Crystal record: CdIn4P4Se (R3m)

The starting structure is a calculated one, made by putting other elements into a structure from the Materials Project or the Crystallography Open Database and relaxing it with the learned potential PET-OMat.

Method
Structure relaxed by r2SCAN in the program VASP. Also run on that structure: the hybrid HSE06 (VASP). Relaxed separately: PBEsol (VASP).

Computing times, on virtual CPUs of a shared AMD EPYC server
Method | k-points | One run
r2SCAN (VASP) | 7×7×7 | 4.7 min on 4 CPUs
PBEsol (VASP) | 7×7×7 | 6.1 min on 1 CPU
mBEEF (VASP) | 7×7×7 | 4.3 min on 4 CPUs
HSE12 (VASP) | 4×4×4 | 21 min on 16 CPUs
HSE06 (VASP) | 4×4×4 | 17 min on 16 CPUs
One run is the wall time to compute the 10-atom cell from scratch, at fixed geometry with those k-points, plus any analysis of its bands, orbitals and charges, which differs between methods.

The formation energy's elemental references include orthorhombic P.

Properties
Band gap (eV): r2SCAN gives 0.87, HSE06 gives 1.24, PBEsol gives 0.41
Formation energy (eV/atom): r2SCAN gives −0.435, PBEsol gives −0.264
Volume per atom (Å³): r2SCAN gives 26.31, PBEsol gives 25.92
Bulk modulus (GPa): PBEsol gives 63
Harmonic-mean electron mass (m_e): r2SCAN gives 0.074, PBEsol gives 0.041

In r2SCAN the gap is direct; the valence edge is mainly P p; the conduction edge is mainly In s and P s.

Stability
At 0 K, PBEsol finds no imaginary vibration at the zone centre.

Structure
The crystal is trigonal (R3m). Its primitive cell in JSON:
{"lattice_angstrom": [[4.1939, 0.0, 0.0], [-2.097, -3.6321, 0.0], [0.0, 2.4214, -17.271]], "species": ["P", "P", "P", "P", "Se", "Cd", "In", "In", "In", "In"], "fractional": [[0.0486, 0.0971, 0.1457], [0.2454, 0.4909, 0.7363], [0.4475, 0.895, 0.3425], [0.8464, 0.6929, 0.5394], [0.645, 0.2899, 0.9349], [0.0001, 0.0001, 0.0002], [0.1957, 0.3914, 0.5871], [0.3978, 0.7956, 0.1934], [0.5944, 0.1887, 0.7831], [0.7967, 0.5935, 0.3902]]}